Hexagonal PrPtPdMg from first principles

PrPtPdMg was modelled from LaPtPdIn (P63mc) by replacing La by Pr, then replacing In by Mg.

Method
Structure relaxed by PBEsol in the program VASP. Relaxed separately: the machine-learned potential PET-OMat-S.

Computing times, on virtual CPUs of a shared Intel Xeon server
Method | k-points | One run
PBEsol (VASP) | 9×9×4 | 5.2 min on 8 CPUs
PET-OMat-S | n/a | under 1 s on 1 CPU
One run is the wall time to compute the 8-atom cell from scratch, at fixed geometry with those k-points, plus any analysis of its bands, orbitals and charges, which differs between methods.

PBEsol: Without U the 4f levels lie too near the Fermi level. The density of states is a broadened average over interpolated bands, and can be 20% or more from the value at the Fermi level itself. The spins were started parallel, and another order may lie lower.

Structure
{"space_group": "P63mc (No. 186)", "abc_angstrom": [4.497, 4.497, 9.037], "angles": [90, 90, 120], "sites": [["Pd", "2b", 0.3333, 0.6667, 0.3353], ["Mg", "2a", 0, 0, 0.2446], ["Pr", "2b", 0.3333, 0.6667, 0.0001], ["Pt", "2b", 0.6667, 0.3333, 0.1628]]}

Properties
Property | Method and value
Formation energy (eV/atom) | PBEsol gives −0.781, PET-OMat-S gives −0.878
Spin moment per atom (μB) | PBEsol gives 0.53
Volume per atom (Å³) | PBEsol gives 19.78, PET-OMat-S gives 21.28
Bulk modulus (GPa) | PET-OMat-S gives 87
Density of states at E_F (states/eV per atom) | PBEsol gives 2.38

It has no band gap in PBEsol, and the states at the Fermi level are mainly Pr f.

Stability
At 0 K, PET-OMat-S finds no imaginary vibration in a supercell of 32 atoms.